Ir4Mg3Si (I4/mmm)

Ir4Mg3Si was built from Ir4Zn3Si (I4/mmm) by replacing Zn by Mg.

How was it computed?
The geometry is from r2SCAN (500 eV cutoff) under symmetry constraints. Values from the hybrid HSE06, PBEsol and the machine-learned potential PET-MAD-S 1.6 follow a separate relaxation.

Computing times, on virtual CPUs of a shared AMD EPYC server
Method | k-points | One run
r2SCAN | 9×9×9 | 43 s on 1 CPU
PBEsol | 9×9×9 | 41 s on 1 CPU
r2SCAN+SOC | 9×9×9 | 1.7 min on 2 CPUs
HSE06 | 7×7×7 | 44 s on 6 CPUs
PET-MAD-S 1.6 | n/a | under 1 s on 1 CPU
One run is the wall time to compute the 8-atom cell from scratch, at fixed geometry with those k-points, plus any analysis of its bands, orbitals and charges, which differs between methods.

HSE06 tends to make a metal's bands too wide and its moments too large, so a GGA is often nearer to measurement. The density of states is a broadened average over interpolated bands, and can be 20% or more from the value at the Fermi level itself.

Where are the atoms?
Tetragonal, I4/mmm (No. 139), with a = 4.269 Å, c = 12.280 Å
Si 2b (0, 0, 1/2)
Mg 2a (0, 0, 0), 4e (0, 0, 0.2479)
Ir 8g (0, 1/2, 0.1177)

What does the calculation predict?
Property | Method and value
Formation energy (eV/atom) | r2SCAN gives −0.532, HSE06 gives −0.622, PBEsol gives −0.445, PET-MAD-S 1.6 gives −0.541
Volume per atom (Å³) | r2SCAN gives 13.99, HSE06 gives 13.88, PBEsol gives 13.92, PET-MAD-S 1.6 gives 14.01
Bulk modulus (GPa) | r2SCAN gives 191, HSE06 gives 195, PBEsol gives 188, PET-MAD-S 1.6 gives 175
Density of states at E_F (states/eV per atom) | r2SCAN gives 0.28, HSE06 gives 0.22, PBEsol gives 0.35
Shear modulus (GPa) | r2SCAN gives 106, HSE06 gives 112, PBEsol gives 103, PET-MAD-S 1.6 gives 103
Debye temperature from elasticity (K) | r2SCAN gives 394, HSE06 gives 404, PBEsol gives 387, PET-MAD-S 1.6 gives 388
Highest phonon at Γ (cm⁻¹) | HSE06 gives 406, PBEsol gives 396, PET-MAD-S 1.6 gives 397

It has no band gap in r2SCAN, and the states at the Fermi level are mainly Ir d. It has none in HSE06 either.

What is known of its stability?
At 0 K, PBEsol finds no imaginary vibration at the zone centre.